Relaxed structures: Sn3Si3Ge10

In Sn3Si3Ge10, one Sn atom in 6 (next to 2 Ge and 2 Si) was replaced by Al, Mn or As. All runs used one cell of 32 atoms, in which the atoms and the lattice relaxed.

Al substituting for Sn (next to 2 Ge and 2 Si) in Sn3Si3Ge10 (Imm2), 1 in 6, relaxed in PBE:
32
Lattice="8.2783 0 0 0 -8.2715 0 0 0 -11.687" pbc="T T T"
Ge 0 0 -11.577
Si 0 -4.136 -11.516
Ge 2.081 -4.136 -10.286
Ge 6.197 -4.136 -10.286
Ge 2.073 0 -10.224
Ge 6.206 0 -10.224
Ge 1.965 -6.168 -8.827
Ge 6.313 -6.168 -8.827
Ge 1.965 -2.103 -8.827
Ge 6.313 -2.103 -8.827
Si 0 -6.124 -7.379
Si 0 -2.147 -7.379
Sn 4.139 -6.23 -7.305
Sn 4.139 -2.042 -7.305
Ge 0 -4.136 -5.894
Sn 0 0 -5.892
Ge 4.139 -4.136 -5.736
Si 4.139 0 -5.717
Ge 2.079 -4.136 -4.365
Ge 6.199 -4.136 -4.365
Ge 2.163 0 -4.332
Ge 6.116 0 -4.332
Ge 2.199 -6.207 -2.922
Ge 6.08 -6.207 -2.922
Ge 2.199 -2.064 -2.922
Ge 6.08 -2.064 -2.922
Sn 0 -6.161 -1.437
Si 4.139 -6.193 -1.439
Sn 0 -2.111 -1.437
Si 4.139 -2.079 -1.439
Al 4.139 -4.136 -0.056
Ge 4.139 0 -0.077

Mn substituting for Sn (next to 2 Ge and 2 Si) in Sn3Si3Ge10 (Imm2), 1 in 6, spin-polarized, relaxed in PBE:
32
Lattice="8.3112 0 0 0 -8.2755 0 0 0 -11.6307" pbc="T T T"
Si 0 -4.138 -11.487
Ge 0 0 -11.507
Ge 2.095 -4.138 -10.28
Ge 6.216 -4.138 -10.28
Ge 2.075 0 -10.167
Ge 6.237 0 -10.167
Ge 1.979 -6.165 -8.785
Ge 6.333 -6.165 -8.785
Ge 1.979 -2.111 -8.785
Ge 6.333 -2.111 -8.785
Si 0 -6.112 -7.351
Si 0 -2.164 -7.351
Sn 4.156 -6.225 -7.267
Sn 4.156 -2.051 -7.267
Ge 0 -4.138 -5.853
Sn 0 0 -5.864
Ge 4.156 -4.138 -5.699
Si 4.156 0 -5.694
Ge 2.09 -4.138 -4.348
Ge 6.221 -4.138 -4.348
Ge 2.184 0 -4.313
Ge 6.127 0 -4.313
Ge 2.215 -6.201 -2.895
Ge 6.096 -6.201 -2.895
Ge 2.215 -2.075 -2.895
Ge 6.096 -2.075 -2.895
Sn 0 -6.176 -1.448
Si 4.156 -6.192 -1.404
Sn 0 -2.1 -1.448
Si 4.156 -2.083 -1.404
Mn 4.156 -4.138 -0.071
Ge 4.156 0 -0.036

As substituting for Sn (next to 2 Ge and 2 Si) in Sn3Si3Ge10 (Imm2), 1 in 6, relaxed in PBE:
32
Lattice="8.3265 0 0 0 -8.3124 0 0 0 -11.651" pbc="T T T"
Si 0 -4.156 -11.576
Ge 0 0 -11.547
Ge 1.999 -4.156 -10.21
Ge 6.328 -4.156 -10.21
Ge 2.066 0 -10.194
Ge 6.26 0 -10.194
Ge 1.99 -6.229 -8.785
Ge 6.337 -6.229 -8.785
Ge 1.99 -2.084 -8.785
Ge 6.337 -2.084 -8.785
Si 0 -6.149 -7.359
Si 0 -2.163 -7.359
Sn 4.163 -6.257 -7.264
Sn 4.163 -2.056 -7.264
Ge 0 -4.156 -5.891
Sn 0 0 -5.849
Ge 4.163 -4.156 -5.723
Si 4.163 0 -5.704
Ge 2.091 -4.156 -4.379
Ge 6.236 -4.156 -4.379
Ge 2.207 0 -4.299
Ge 6.12 0 -4.299
Ge 2.201 -6.21 -2.922
Ge 6.125 -6.21 -2.922
Ge 2.201 -2.102 -2.922
Ge 6.125 -2.102 -2.922
Sn 0 -6.222 -1.452
Si 4.163 -6.23 -1.461
Sn 0 -2.091 -1.452
Si 4.163 -2.083 -1.461
As 4.163 -4.156 -0.033
Ge 4.163 0 -0.029
